Relaxed structures: In2PAs

In In2PAs, one As atom in 8 was replaced by Si, Se or Sb. All runs used one cell of 32 atoms, in which the atoms and the lattice relaxed.

Si substituting for As in In2PAs (Pmn21), 1 in 8, relaxed in r2SCAN:
32
Lattice="7.3587 6.9578 0 -7.3599 6.9591 0 -0.0006 6.9585 8.436" pbc="T T T"
Si 0.654 2.601 0
In 3.05 3.516 0
P -4.279 6.081 0
P 3.101 6.105 0
In 0.669 6.909 0
In -6.68 7.003 0
As 0.646 9.547 0
In 3.124 10.468 0
In -0.652 3.424 2.041
As -0.651 6.069 2.118
In -3.119 7.01 2.099
In 4.25 7.008 2.111
P -3.082 9.585 2.097
P 4.268 9.583 2.124
In -0.666 10.397 2.115
As -0.639 13.024 2.095
In 0.662 6.926 4.225
As 0.634 9.56 4.233
In -4.247 10.48 4.206
In 3.113 10.479 4.23
P -4.274 13.06 4.22
P 3.086 13.059 4.216
In 0.661 13.884 4.211
As 0.633 16.518 4.203
As -0.638 6.065 6.341
P -3.091 9.583 6.312
P 4.277 9.585 6.339
As -0.652 13.028 6.318
In -3.119 13.968 6.337
In 4.25 13.967 6.325
In -0.667 17.355 6.321
In -0.653 10.382 6.395

Si substituting for As in In2PAs (Pmn21), 1 in 8, relaxed in PBEsol:
32
Lattice="7.3263 6.9226 0 -7.3272 6.9235 0 -0.0004 6.9231 8.3946" pbc="T T T"
Si 0.657 2.588 0
In 3.041 3.503 0
P -4.259 6.05 0
P 3.089 6.075 0
In 0.668 6.869 0
In -6.646 6.966 0
As 0.646 9.496 0
In 3.113 10.416 0
In -0.653 3.402 2.029
As -0.651 6.036 2.109
In -3.107 6.977 2.088
In 4.23 6.976 2.102
P -3.07 9.539 2.085
P 4.248 9.536 2.114
In -0.665 10.339 2.106
As -0.638 12.957 2.081
In 0.661 6.888 4.206
As 0.633 9.512 4.216
In -4.226 10.429 4.184
In 3.101 10.429 4.211
P -4.252 12.995 4.2
P 3.074 12.994 4.195
In 0.661 13.811 4.189
As 0.633 16.435 4.179
As -0.637 6.034 6.313
P -3.079 9.536 6.28
P 4.256 9.538 6.31
As -0.651 12.959 6.286
In -3.107 13.9 6.307
In 4.229 13.899 6.293
In -0.665 17.262 6.289
In -0.654 10.325 6.366

Se substituting for As in In2PAs (Pmn21), 1 in 8, relaxed in r2SCAN:
32
Lattice="7.4139 6.9494 0 -7.4024 6.9371 0 0.0058 6.9432 8.5174" pbc="T T T"
Se 0.646 2.597 0
In 3.241 3.536 0
P -4.279 6.114 0
P 3.118 6.097 0
In -6.748 6.782 0
In 0.675 6.9 0
As 0.652 9.547 0
In 3.133 10.479 0
As -0.638 6.065 2.125
In -3.124 6.982 2.138
In 4.272 6.99 2.129
P -3.098 9.564 2.144
P 4.288 9.573 2.117
In -0.662 10.361 2.133
As -0.647 13.011 2.148
In -0.721 3.442 2.209
In 0.683 6.89 4.254
As 0.667 9.537 4.256
In -4.26 10.463 4.262
In 3.148 10.47 4.256
P -4.277 13.039 4.258
P 3.131 13.045 4.26
In 0.689 13.833 4.263
As 0.672 16.48 4.262
In -0.715 10.385 6.308
As -0.653 6.068 6.369
P -3.12 9.567 6.4
P 4.31 9.57 6.373
As -0.632 13.008 6.392
In -3.118 13.926 6.38
In 4.278 13.933 6.388
In -0.656 17.304 6.385

Se substituting for As in In2PAs (Pmn21), 1 in 8, relaxed in PBEsol:
32
Lattice="7.3802 6.9119 0 -7.3695 6.9006 0 0.0054 6.9062 8.4789" pbc="T T T"
Se 0.646 2.584 0
In 3.225 3.516 0
P -4.258 6.086 0
P 3.104 6.066 0
In -6.717 6.747 0
In 0.674 6.862 0
As 0.65 9.499 0
In 3.12 10.428 0
As -0.637 6.032 2.114
In -3.112 6.947 2.128
In 4.249 6.954 2.118
P -3.088 9.514 2.136
P 4.265 9.523 2.106
In -0.664 10.304 2.122
As -0.649 12.943 2.14
In -0.717 3.416 2.197
In 0.682 6.849 4.233
As 0.667 9.486 4.234
In -4.236 10.41 4.244
In 3.138 10.416 4.235
P -4.256 12.971 4.238
P 3.119 12.977 4.241
In 0.688 13.755 4.246
As 0.673 16.392 4.245
As -0.654 6.036 6.338
P 4.287 9.519 6.343
In -0.711 10.322 6.282
P -3.11 9.517 6.373
As -0.632 12.938 6.364
In -3.106 13.853 6.351
In 4.254 13.861 6.361
In -0.659 17.21 6.356

Sb substituting for As in In2PAs (Pmn21), 1 in 8, relaxed in r2SCAN:
32
Lattice="7.3775 6.9891 0 -7.377 6.9885 0 0.0003 6.9888 8.5084" pbc="T T T"
Sb 0.638 2.603 0
In 3.236 3.597 0
P -4.257 6.091 0
P 3.126 6.169 0
In -6.713 6.809 0
In 0.669 6.929 0
As 0.654 9.58 0
In 3.137 10.504 0
As -0.65 6.142 2.144
In -3.135 7.045 2.125
In 4.271 7.048 2.139
P -3.075 9.626 2.136
In -0.643 10.407 2.13
As -0.649 13.047 2.143
In -0.737 3.51 2.222
P 4.244 9.627 2.16
In -4.273 10.545 4.23
In 0.666 13.944 4.237
In 0.665 6.955 4.271
As 0.644 9.595 4.253
In 3.104 10.545 4.278
P -4.28 13.126 4.252
P 3.097 13.127 4.256
As 0.644 16.584 4.255
P -3.133 9.627 6.349
In -0.737 10.499 6.286
As -0.649 6.059 6.366
P 4.302 9.626 6.373
As -0.65 13.131 6.365
In -3.135 14.034 6.384
In 4.271 14.037 6.37
In -0.642 17.396 6.378

Sb substituting for As in In2PAs (Pmn21), 1 in 8, relaxed in PBEsol:
32
Lattice="7.3607 6.9688 0 -7.3608 6.9688 0 0 6.9688 8.4567" pbc="T T T"
Sb 0.643 2.592 0
In 3.231 3.593 0
P -4.245 6.073 0
P 3.122 6.151 0
In -6.689 6.786 0
In 0.677 6.905 0
As 0.655 9.548 0
In 3.128 10.479 0
As -0.653 6.124 2.132
In -3.13 7.029 2.111
In 4.262 7.031 2.126
P -3.071 9.598 2.123
P 4.23 9.598 2.146
In -0.65 10.375 2.12
As -0.652 13.007 2.13
In -0.748 3.503 2.207
In 0.674 6.933 4.247
As 0.647 9.564 4.234
In -4.264 10.521 4.204
P -4.268 13.089 4.226
P 3.093 13.089 4.23
In 0.674 13.901 4.21
As 0.647 16.533 4.223
In 3.097 10.521 4.253
In -0.748 10.472 6.25
As -0.652 6.038 6.327
P -3.13 9.598 6.31
P 4.29 9.598 6.334
As -0.653 13.093 6.325
In -3.13 13.998 6.346
In 4.262 14 6.331
In -0.65 17.344 6.337
